Relaxed structures: HgLi3

In HgLi3, a fraction x of the Hg atoms was replaced by Ag. Every composition used one cell of 16 atoms with 4 of these sites, and the atoms and the lattice relaxed.

HgLi3 (Fm-3m), relaxed in PBE (VASP):
{"group": "Fm-3m", "cell": {"a": 6.532}, "sites": [["Hg", "4a", 0, 0, 0], ["Li", "4b", 0, 0, 0.5], ["Li", "8c", 0.25, 0.25, 0.25]]}

HgLi3 (Fm-3m), relaxed in PW91 (SIESTA):
{"group": "Fm-3m", "cell": {"a": 6.436}, "sites": [["Hg", "4a", 0, 0, 0], ["Li", "4b", 0, 0, 0.5], ["Li", "8c", 0.25, 0.25, 0.25]]}

AgHg3Li12 (Pm-3m), relaxed in PW91 (SIESTA):
{"group": "Pm-3m", "cell": {"a": 6.427}, "sites": [["Ag", "1a", 0, 0, 0], ["Hg", "3c", 0, 0.5, 0.5], ["Li", "1b", 0.5, 0.5, 0.5], ["Li", "3d", 0, 0, 0.5], ["Li", "8g", 0.2491, 0.2491, 0.2491]]}

AgHgLi6 (P4/mmm), relaxed in PBE (VASP):
{"group": "P4/mmm", "cell": {"a": 4.598, "c": 6.483}, "sites": [["Ag", "1a", 0, 0, 0], ["Hg", "1d", 0.5, 0.5, 0.5], ["Li", "1b", 0, 0, 0.5], ["Li", "1c", 0.5, 0.5, 0], ["Li", "4i", 0, 0.5, 0.2472]]}

AgHgLi6 (P4/mmm), relaxed in PW91 (SIESTA):
{"group": "P4/mmm", "cell": {"a": 4.576, "c": 6.318}, "sites": [["Ag", "1a", 0, 0, 0], ["Hg", "1d", 0.5, 0.5, 0.5], ["Li", "1b", 0, 0, 0.5], ["Li", "1c", 0.5, 0.5, 0], ["Li", "4i", 0, 0.5, 0.2478]]}

Ag3HgLi12 (Pm-3m), relaxed in PW91 (SIESTA):
{"group": "Pm-3m", "cell": {"a": 6.409}, "sites": [["Ag", "3d", 0, 0, 0.5], ["Hg", "1b", 0.5, 0.5, 0.5], ["Li", "1a", 0, 0, 0], ["Li", "3c", 0, 0.5, 0.5], ["Li", "8g", 0.2496, 0.2496, 0.2496]]}

AgLi3 (Fm-3m), relaxed in PBE (VASP):
{"group": "Fm-3m", "cell": {"a": 6.446}, "sites": [["Ag", "4a", 0, 0, 0], ["Li", "4b", 0, 0, 0.5], ["Li", "8c", 0.25, 0.25, 0.25]]}

AgLi3 (Fm-3m), relaxed in PW91 (SIESTA):
{"group": "Fm-3m", "cell": {"a": 6.41}, "sites": [["Ag", "4a", 0, 0, 0], ["Li", "4b", 0, 0, 0.5], ["Li", "8c", 0.25, 0.25, 0.25]]}
